Relaxed structures: Y2Co5Ni5

In Y2Co5Ni5, one Ni atom in 10 (next to 4 Co and 4 Ni) was replaced by Pd or Pt. All runs used one cell of 24 atoms, in which the atoms and the lattice relaxed.

Y2Co5Ni5 (Pmmm), spin-polarized, relaxed in r2SCAN:
{"group": "Pmmm", "cell": {"a": 3.979, "b": 4.766, "c": 8.615}, "sites": [["Co", "1d", 0.5, 0, 0.5], ["Co", "4v", 0.5, 0.2471, 0.2504], ["Ni", "1f", 0.5, 0.5, 0], ["Ni", "2q", 0, 0, 0.328], ["Ni", "2r", 0, 0.5, 0.1739], ["Y", "1a", 0, 0, 0], ["Y", "1g", 0, 0.5, 0.5]]}

Y2Co5Ni5 (Pmmm), spin-polarized, relaxed in HSE06 (doubtful: the cells may be in different spin or electronic states, so their differences needn't come from the stated change):
{"group": "Pmmm", "cell": {"a": 4.076, "b": 4.739, "c": 9.005}, "sites": [["Co", "1d", 0.5, 0, 0.5], ["Co", "4v", 0.5, 0.2521, 0.2457], ["Ni", "1f", 0.5, 0.5, 0], ["Ni", "2q", 0, 0, 0.3398], ["Ni", "2r", 0, 0.5, 0.1844], ["Y", "1a", 0, 0, 0], ["Y", "1g", 0, 0.5, 0.5]]}

Y2Co5Ni5 (Pmmm), spin-polarized, relaxed in HISS (doubtful: the cells may be in different spin or electronic states, so their differences needn't come from the stated change):
{"group": "Pmmm", "cell": {"a": 4.093, "b": 4.826, "c": 8.853}, "sites": [["Co", "1d", 0.5, 0, 0.5], ["Co", "4v", 0.5, 0.2491, 0.2471], ["Ni", "1f", 0.5, 0.5, 0], ["Ni", "2q", 0, 0, 0.3254], ["Ni", "2r", 0, 0.5, 0.1681], ["Y", "1a", 0, 0, 0], ["Y", "1g", 0, 0.5, 0.5]]}

Pd substituting for Ni (next to 4 Co and 4 Ni) in Y2Co5Ni5 (Pmmm), 1 in 10, spin-polarized, relaxed in r2SCAN:
{"group": "Fmmm", "cell": {"a": 8.03, "b": 9.433, "c": 17.593}, "sites": [["Co", "8c", 0, 0.25, 0.25], ["Co", "16m", 0, 0.1243, 0.1252], ["Co", "16m", 0, 0.1274, 0.3689], ["Ni", "4a", 0, 0, 0], ["Ni", "16j", 0.25, 0.25, 0.1597], ["Ni", "16n", 0.2489, 0, 0.0923], ["Pd", "4b", 0, 0, 0.5], ["Y", "8d", 0.25, 0, 0.25], ["Y", "8e", 0.25, 0.25, 0]]}

Pd substituting for Ni (next to 4 Co and 4 Ni) in Y2Co5Ni5 (Pmmm), 1 in 10, spin-polarized, relaxed in PBEsol:
{"group": "Fmmm", "cell": {"a": 7.92, "b": 9.432, "c": 17.127}, "sites": [["Co", "8c", 0, 0.25, 0.25], ["Co", "16m", 0, 0.1243, 0.3689], ["Co", "16m", 0, 0.1249, 0.1269], ["Ni", "4a", 0, 0, 0], ["Ni", "16j", 0.25, 0.25, 0.1649], ["Ni", "16n", 0.2464, 0, 0.0886], ["Pd", "4b", 0, 0, 0.5], ["Y", "8d", 0.25, 0, 0.25], ["Y", "8e", 0.25, 0.25, 0]]}

Pd substituting for Ni (next to 4 Co and 4 Ni) in Y2Co5Ni5 (Pmmm), 1 in 10, spin-polarized, relaxed in HSE06 (doubtful: the cells may be in different spin or electronic states, so their differences needn't come from the stated change):
{"group": "Fmmm", "cell": {"a": 8.211, "b": 9.455, "c": 17.929}, "sites": [["Co", "8c", 0, 0.25, 0.25], ["Co", "16m", 0, 0.123, 0.124], ["Co", "16m", 0, 0.1272, 0.3712], ["Ni", "4a", 0, 0, 0], ["Ni", "16j", 0.25, 0.25, 0.1603], ["Ni", "16n", 0.2484, 0, 0.0934], ["Pd", "4b", 0, 0, 0.5], ["Y", "8d", 0.25, 0, 0.25], ["Y", "8e", 0.25, 0.25, 0]]}

Pd substituting for Ni (next to 4 Co and 4 Ni) in Y2Co5Ni5 (Pmmm), 1 in 10, spin-polarized, relaxed in HISS (doubtful: the cells may be in different spin or electronic states, so their differences needn't come from the stated change):
{"group": "Fmmm", "cell": {"a": 8.471, "b": 9.419, "c": 18.261}, "sites": [["Co", "8c", 0, 0.25, 0.25], ["Co", "16m", 0, 0.1258, 0.3721], ["Co", "16m", 0, 0.126, 0.1223], ["Ni", "4a", 0, 0, 0], ["Ni", "16j", 0.25, 0.25, 0.1588], ["Ni", "16n", 0.2476, 0, 0.4058], ["Pd", "4b", 0, 0, 0.5], ["Y", "8d", 0.25, 0, 0.25], ["Y", "8e", 0.25, 0.25, 0]]}

Pt substituting for Ni (next to 4 Co and 4 Ni) in Y2Co5Ni5 (Pmmm), 1 in 10, spin-polarized, relaxed in r2SCAN:
{"group": "Fmmm", "cell": {"a": 8.033, "b": 9.451, "c": 17.542}, "sites": [["Co", "8c", 0, 0.25, 0.25], ["Co", "16m", 0, 0.1238, 0.126], ["Co", "16m", 0, 0.1272, 0.3694], ["Ni", "4a", 0, 0, 0], ["Ni", "16j", 0.25, 0.25, 0.16], ["Ni", "16n", 0.248, 0, 0.0917], ["Pt", "4b", 0, 0, 0.5], ["Y", "8d", 0.25, 0, 0.25], ["Y", "8e", 0.25, 0.25, 0]]}

Pt substituting for Ni (next to 4 Co and 4 Ni) in Y2Co5Ni5 (Pmmm), 1 in 10, spin-polarized, relaxed in PBEsol:
{"group": "Fmmm", "cell": {"a": 7.925, "b": 9.451, "c": 17.095}, "sites": [["Co", "8c", 0, 0.25, 0.25], ["Co", "16m", 0, 0.1246, 0.1273], ["Co", "16m", 0, 0.125, 0.3695], ["Ni", "4a", 0, 0, 0], ["Ni", "16j", 0.25, 0.25, 0.1654], ["Ni", "16n", 0.2458, 0, 0.0883], ["Pt", "4b", 0, 0, 0.5], ["Y", "8d", 0.25, 0, 0.25], ["Y", "8e", 0.25, 0.25, 0]]}

Pt substituting for Ni (next to 4 Co and 4 Ni) in Y2Co5Ni5 (Pmmm), 1 in 10, spin-polarized, relaxed in HSE06 (doubtful: the cells may be in different spin or electronic states, so their differences needn't come from the stated change):
{"group": "Fmmm", "cell": {"a": 8.212, "b": 9.457, "c": 17.898}, "sites": [["Co", "8c", 0, 0.25, 0.25], ["Co", "16m", 0, 0.1226, 0.1243], ["Co", "16m", 0, 0.1275, 0.3717], ["Ni", "4a", 0, 0, 0], ["Ni", "16j", 0.25, 0.25, 0.1613], ["Ni", "16n", 0.2481, 0, 0.0928], ["Pt", "4b", 0, 0, 0.5], ["Y", "8d", 0.25, 0, 0.25], ["Y", "8e", 0.25, 0.25, 0]]}

Pt substituting for Ni (next to 4 Co and 4 Ni) in Y2Co5Ni5 (Pmmm), 1 in 10, spin-polarized, relaxed in HISS (doubtful: the cells may be in different spin or electronic states, so their differences needn't come from the stated change):
{"group": "Fmmm", "cell": {"a": 8.462, "b": 9.404, "c": 18.217}, "sites": [["Co", "8c", 0, 0.25, 0.25], ["Co", "16m", 0, 0.125, 0.1229], ["Co", "16m", 0, 0.1267, 0.3733], ["Ni", "4a", 0, 0, 0], ["Ni", "16j", 0.25, 0.25, 0.1598], ["Ni", "16n", 0.2475, 0, 0.4072], ["Pt", "4b", 0, 0, 0.5], ["Y", "8d", 0.25, 0, 0.25], ["Y", "8e", 0.25, 0.25, 0]]}
